Relaxed structures: Zn4SnSiO8

One point defect at a time was put into Zn4SnSiO8: Zn vacancy; H interstitial. The perfect cell has 28 atoms. Its lattice was held, and the atoms relaxed.

A neutral H interstitial in Zn4SnSiO8 (I-4), 28-atom cell, relaxed in PBEsol (VASP):
29
Lattice="0 0 -6.7506 0 7.163 0 7.163 0 0" pbc="T T T"
O 2.096 0.184 -5.981
Zn 0.941 1.817 -6.028
Zn 6.054 5.395 -6.026
O 4.884 7.014 -5.92
O 1.879 3.482 -5.749
O 5.059 3.805 -5.613
Si 3.482 0.065 -5.081
O 6.966 1.685 -4.474
O 0.084 5.584 -4.52
O 3.629 1.471 -4.215
Zn 1.671 4.551 -4.191
Zn 5.291 2.587 -4.143
O 3.218 5.932 -4.034
Sn 7.047 0.032 -3.432
H 2.337 6.659 -2.97
Zn 2.508 1.901 -2.652
O 1.314 3.45 -2.594
O 5.673 3.73 -2.572
Zn 4.568 5.36 -2.615
O 1.682 0.047 -2.376
O 5.489 7.016 -2.269
Si 7.078 3.578 -1.705
O 3.642 1.94 -1.103
O 3.339 5.201 -1.127
O 6.951 2.154 -0.854
O 0.053 4.982 -0.825
Zn 5.302 1.014 -0.744
Zn 1.68 6.066 -0.647
Sn 3.527 3.578 -0.047
